Relaxed structures: HfNbCN

One point defect at a time was put into HfNbCN: Nb vacancy; Hf vacancy; Nb-on-Hf antisite. The perfect cell has 28 atoms. Its lattice was held, and the atoms relaxed.

A neutral Nb vacancy in HfNbCN (R3m), 28-atom cell, relaxed in LDA (VASP):
{"group": "R3", "cell": {"a": 8.328, "c": 15.488}, "sites": [["C", "3a", 0, 0, 0.7483], ["C", "9b", 0.0489, 0.8105, 0.4151], ["C", "9b", 0.1366, 0.4192, 0.7483], ["Hf", "3a", 0, 0, 0.4983], ["Hf", "9b", 0.0498, 0.816, 0.1616], ["Hf", "9b", 0.1512, 0.433, 0.5051], ["N", "3a", 0, 0, 0.2507], ["N", "9b", 0.0516, 0.8005, 0.9153], ["N", "9b", 0.1429, 0.4284, 0.2503], ["Nb", "9b", 0.051, 0.8069, 0.6699], ["Nb", "9b", 0.1357, 0.42, 0.0011]]}

A neutral Hf vacancy in HfNbCN (R3m), 28-atom cell, relaxed in LDA (VASP):
{"group": "R3", "cell": {"a": 8.328, "c": 15.488}, "sites": [["C", "3a", 0, 0, 0.321], ["C", "9b", 0.0494, 0.8063, 0.9844], ["C", "9b", 0.144, 0.4301, 0.3195], ["Hf", "9b", 0.0533, 0.8067, 0.739], ["Hf", "9b", 0.1408, 0.4225, 0.0689], ["N", "3a", 0, 0, 0.8219], ["N", "9b", 0.0472, 0.8101, 0.4891], ["N", "9b", 0.1357, 0.4195, 0.825], ["Nb", "3a", 0, 0, 0.5736], ["Nb", "9b", 0.0556, 0.8258, 0.2348], ["Nb", "9b", 0.1558, 0.4392, 0.5771]]}

A neutral Nb-on-Hf antisite in HfNbCN (R3m), 28-atom cell, relaxed in LDA (VASP):
{"group": "R3", "cell": {"a": 8.328, "c": 15.488}, "sites": [["C", "3a", 0, 0, 0.3206], ["C", "9b", 0.0478, 0.8088, 0.987], ["C", "9b", 0.1428, 0.4287, 0.3204], ["Hf", "9b", 0.0491, 0.8095, 0.7374], ["Hf", "9b", 0.1421, 0.4275, 0.0702], ["N", "3a", 0, 0, 0.8213], ["N", "9b", 0.0487, 0.8104, 0.4886], ["N", "9b", 0.1439, 0.4324, 0.8217], ["Nb", "3a", 0, 0, 0.0622], ["Nb", "3a", 0, 0, 0.5738], ["Nb", "9b", 0.0467, 0.8091, 0.2408], ["Nb", "9b", 0.1452, 0.4305, 0.5746]]}
